Computed properties of Pd12Sn3Sb (Pmm2)

This crystal was derived from Cu12Sn3Sb (Pmm2; itself made from Cu3Sn by substitution) by replacing Cu by Pd.

VASP relaxed the cell in r2SCAN, with PBE PAW potentials (Pd, Sn_d, Sb), a 500 eV cutoff, Gaussian smearing of 0.1 eV. A copy was also relaxed with PBE (VASP) and the machine-learned potential PET-OMat-S.

Computing times, on virtual CPUs of a shared server
Method | k-points | One run
r2SCAN (VASP) | 5×4×6 | 4.3 min on 16 CPUs
PBE (VASP) | 5×4×6 | 3.1 min on 6 CPUs
LAK (VASP) | 5×4×6 | 7.7 min on 8 CPUs
PET-OMat-S | n/a | under 1 s on 1 CPU
One run is the wall time to compute the 16-atom cell from scratch, at fixed geometry with those k-points, plus any analysis of its bands, orbitals and charges, which differs between methods.

The density of states is a broadened average over interpolated bands, and can be 20% or more from the value at the Fermi level itself.

The crystal is orthorhombic (Pmm2). Its primitive cell in extended XYZ format, in Å:
16
Lattice="-5.7565 0 0 0 -9.2724 0 0 0 4.8282" pbc="T T T"
Pd 0 -2.335 3.308
Pd -4.323 0 3.907
Pd -4.319 -2.313 0.896
Pd -1.433 0 3.907
Pd -1.437 -2.313 0.896
Pd -2.878 0 1.51
Pd 0 -6.938 3.308
Pd -4.321 -4.636 3.961
Pd -4.319 -6.96 0.896
Pd -1.436 -4.636 3.961
Pd -1.437 -6.96 0.896
Pd -2.878 -4.636 1.539
Sn -2.878 -2.331 3.33
Sn -2.878 -6.941 3.33
Sn 0 -4.636 1.524
Sb 0 0 1.458

At 0 K, PET-OMat-S finds almost no stiffness against one strain.

Property | Method and value
Formation energy (eV/atom) | r2SCAN gives −0.459, PBE gives −0.450, PET-OMat-S gives −0.467
Volume per atom (Å³) | r2SCAN gives 16.11, PBE gives 16.48, PET-OMat-S gives 16.47
Density of states within 0.4 eV of E_F (states/eV per atom) | r2SCAN gives 0.41, PBE gives 0.46

It has no band gap in r2SCAN, and the states at the Fermi level are mainly Pd d.